Relaxed structures: NbWSe3Te

In NbWSe3Te, one Te atom in 6 (site 2 of 2) was replaced by As, Br or Sb. All runs used one cell of 36 atoms, in which the atoms and the lattice relaxed.

As substituting for Te (site 2 of 2) in NbWSe3Te (P3m1), 1 in 6, relaxed in r2SCAN+rVV10:
{"group": "P31m", "cell": {"a": 5.939, "c": 26.425}, "sites": [["As", "1a", 0, 0, 0.1901], ["Nb", "1a", 0, 0, 0.3795], ["Nb", "2b", "1/3", "2/3", 0.3791], ["Nb", "3c", 0, 0.3333, 0.6245], ["Se", "1a", 0, 0, 0.5611], ["Se", "1a", 0, 0, 0.688], ["Se", "2b", "1/3", "2/3", 0.5612], ["Se", "2b", "1/3", "2/3", 0.688], ["Se", "3c", 0, 0.3321, 0.3157], ["Se", "3c", 0, 0.3333, 0.8077], ["Se", "3c", 0, 0.3336, 0.9305], ["Se", "3c", 0, 0.3339, 0.4425], ["Te", "1a", 0, 0, 0.0565], ["Te", "2b", "1/3", "2/3", 0.0589], ["Te", "2b", "1/3", "2/3", 0.1975], ["W", "1a", 0, 0, 0.8691], ["W", "2b", "1/3", "2/3", 0.8691], ["W", "3c", 0, 0.3245, 0.1285]]}

As substituting for Te (site 2 of 2) in NbWSe3Te (P3m1), 1 in 6, relaxed in rVV10:
{"group": "P31m", "cell": {"a": 6.019, "c": 26.566}, "sites": [["As", "1a", 0, 0, 0.1914], ["Nb", "1a", 0, 0, 0.38], ["Nb", "2b", "1/3", "2/3", 0.3795], ["Nb", "3c", 0, 0.3333, 0.6248], ["Se", "1a", 0, 0, 0.5607], ["Se", "1a", 0, 0, 0.689], ["Se", "2b", "1/3", "2/3", 0.5607], ["Se", "2b", "1/3", "2/3", 0.689], ["Se", "3c", 0, 0.3319, 0.3154], ["Se", "3c", 0, 0.3333, 0.8065], ["Se", "3c", 0, 0.3336, 0.931], ["Se", "3c", 0, 0.3339, 0.4437], ["Te", "1a", 0, 0, 0.0549], ["Te", "2b", "1/3", "2/3", 0.0575], ["Te", "2b", "1/3", "2/3", 0.1981], ["W", "1a", 0, 0, 0.8688], ["W", "2b", "1/3", "2/3", 0.8687], ["W", "3c", 0, 0.3241, 0.128]]}

Br substituting for Te (site 2 of 2) in NbWSe3Te (P3m1), 1 in 6, relaxed in r2SCAN+rVV10:
{"group": "P31m", "cell": {"a": 5.935, "c": 26.322}, "sites": [["Br", "1a", 0, 0, 0.1888], ["Nb", "1a", 0, 0, 0.3786], ["Nb", "2b", "1/3", "2/3", 0.3782], ["Nb", "3c", 0, 0.3333, 0.6245], ["Se", "1a", 0, 0, 0.561], ["Se", "1a", 0, 0, 0.6883], ["Se", "2b", "1/3", "2/3", 0.561], ["Se", "2b", "1/3", "2/3", 0.6883], ["Se", "3c", 0, 0.332, 0.3145], ["Se", "3c", 0, 0.3331, 0.9311], ["Se", "3c", 0, 0.3334, 0.8078], ["Se", "3c", 0, 0.3338, 0.4416], ["Te", "1a", 0, 0, 0.0611], ["Te", "2b", "1/3", "2/3", 0.0563], ["Te", "2b", "1/3", "2/3", 0.2013], ["W", "1a", 0, 0, 0.8695], ["W", "2b", "1/3", "2/3", 0.8696], ["W", "3c", 0, 0.355, 0.1283]]}

Br substituting for Te (site 2 of 2) in NbWSe3Te (P3m1), 1 in 6, relaxed in rVV10:
{"group": "P31m", "cell": {"a": 6.019, "c": 26.497}, "sites": [["Br", "1a", 0, 0, 0.1885], ["Nb", "1a", 0, 0, 0.3795], ["Nb", "2b", "1/3", "2/3", 0.379], ["Nb", "3c", 0, 0.3333, 0.6249], ["Se", "1a", 0, 0, 0.5607], ["Se", "1a", 0, 0, 0.6893], ["Se", "2b", "1/3", "2/3", 0.5607], ["Se", "2b", "1/3", "2/3", 0.6893], ["Se", "3c", 0, 0.3318, 0.3147], ["Se", "3c", 0, 0.3329, 0.9314], ["Se", "3c", 0, 0.3335, 0.8065], ["Se", "3c", 0, 0.3339, 0.443], ["Te", "1a", 0, 0, 0.0603], ["Te", "2b", "1/3", "2/3", 0.0544], ["Te", "2b", "1/3", "2/3", 0.2018], ["W", "1a", 0, 0, 0.869], ["W", "2b", "1/3", "2/3", 0.8691], ["W", "3c", 0, 0.3586, 0.1276]]}

Sb substituting for Te (site 2 of 2) in NbWSe3Te (P3m1), 1 in 6, relaxed in r2SCAN+rVV10:
{"group": "P31m", "cell": {"a": 5.93, "c": 26.677}, "sites": [["Nb", "1a", 0, 0, 0.3811], ["Nb", "2b", "1/3", "2/3", 0.3809], ["Nb", "3c", 0, 0.3333, 0.6252], ["Sb", "1a", 0, 0, 0.1988], ["Se", "1a", 0, 0, 0.5624], ["Se", "1a", 0, 0, 0.6883], ["Se", "2b", "1/3", "2/3", 0.5624], ["Se", "2b", "1/3", "2/3", 0.6882], ["Se", "3c", 0, 0.3329, 0.3181], ["Se", "3c", 0, 0.3333, 0.929], ["Se", "3c", 0, 0.3333, 0.8073], ["Se", "3c", 0, 0.3335, 0.444], ["Te", "1a", 0, 0, 0.0554], ["Te", "2b", "1/3", "2/3", 0.0556], ["Te", "2b", "1/3", "2/3", 0.1946], ["W", "1a", 0, 0, 0.8682], ["W", "2b", "1/3", "2/3", 0.8682], ["W", "3c", 0, 0.3305, 0.1249]]}

Sb substituting for Te (site 2 of 2) in NbWSe3Te (P3m1), 1 in 6, relaxed in rVV10:
{"group": "P31m", "cell": {"a": 6.014, "c": 26.77}, "sites": [["Nb", "1a", 0, 0, 0.3815], ["Nb", "2b", "1/3", "2/3", 0.3812], ["Nb", "3c", 0, 0.3333, 0.6253], ["Sb", "1a", 0, 0, 0.2003], ["Se", "1a", 0, 0, 0.5617], ["Se", "1a", 0, 0, 0.6891], ["Se", "2b", "1/3", "2/3", 0.5617], ["Se", "2b", "1/3", "2/3", 0.6891], ["Se", "3c", 0, 0.3329, 0.3176], ["Se", "3c", 0, 0.3333, 0.8061], ["Se", "3c", 0, 0.3333, 0.9297], ["Se", "3c", 0, 0.3336, 0.4451], ["Te", "1a", 0, 0, 0.054], ["Te", "2b", "1/3", "2/3", 0.0544], ["Te", "2b", "1/3", "2/3", 0.1956], ["W", "1a", 0, 0, 0.8679], ["W", "2b", "1/3", "2/3", 0.8679], ["W", "3c", 0, 0.3298, 0.1249]]}
